Ni3Ru4 (I4/mmm)

Ni3Ru4 was derived from Ni3Cu4 (I4/mmm; itself made from Cu by substitution) by replacing Cu by Ru.

VASP relaxed the cell in PBEsol, with PBE PAW potentials (Ni, Ru_pv), a 500 eV cutoff, Gaussian smearing of 0.1 eV. A copy was also relaxed with the machine-learned potential MACE-MPA-0.

Computing times, on virtual CPUs of a shared Intel Xeon server
Method | k-points | One run
PBEsol (VASP) | 13×13×13 | 1.7 min on 4 CPUs
SCAN (VASP) | 13×13×13 | 7.1 min on 6 CPUs
MACE-MPA-0 | n/a | under 1 s on 1 CPU
One run is the wall time to compute the 7-atom cell from scratch, at fixed geometry with those k-points, plus any analysis of its bands, orbitals and charges, which differs between methods.

The properties listed below are for a state with no moment on Ni. The density of states is a broadened average over interpolated bands, and can be 20% or more from the value at the Fermi level itself.

The crystal is tetragonal (I4/mmm). Its primitive cell in fractional coordinates:
a, b, c = 2.618, 2.618, 12.586 Å; α, β, γ = 95.97°, 84.03°, 90°
Ni 0.2828 0.7172 0.4345
Ni 0.7172 0.2828 0.5655
Ni 0 0 0
Ru 0.8539 0.1461 0.2922
Ru 0.1461 0.8539 0.7078
Ru 0.5726 0.4274 0.8548
Ru 0.4274 0.5726 0.1452

At 0 K, MACE-MPA-0 finds no imaginary vibration at the zone centre. In PBEsol it is unstable against its elements.

Property | PBEsol | MACE-MPA-0
Formation energy (eV/atom) | 0.118 | 0.118
Volume per atom (Å³) | 12.19 | 12.83
Bulk modulus (GPa) | n/a | 245
Density of states at E_F (states/eV per atom) | 1.28 | n/a

It has no band gap in PBEsol, and the states at the Fermi level are mainly Ni d and Ru d.